Relaxed structures: In6P5As

In In6P5As, every In atom was replaced by Al or Ga. Each began in the structure of In6P5As, and the atoms and the lattice relaxed within its symmetry.

Ga6P5As (P3m1), held on the lattice of In6P5As, relaxed in PBE (VASP):
{"group": "P3m1", "cell": {"a": 4.232, "c": 20.84}, "sites": [["As", "1a", 0, 0, 0.4593], ["Ga", "1a", 0, 0, 0.3285], ["Ga", "1a", 0, 0, 0.6698], ["Ga", "1a", 0, 0, 0.9989], ["Ga", "1c", "2/3", "1/3", 0.1636], ["Ga", "1c", "2/3", "1/3", 0.505], ["Ga", "1c", "2/3", "1/3", 0.8343], ["P", "1a", 0, 0, 0.1228], ["P", "1a", 0, 0, 0.7934], ["P", "1c", "2/3", "1/3", 0.2878], ["P", "1c", "2/3", "1/3", 0.6286], ["P", "1c", "2/3", "1/3", 0.958]]}
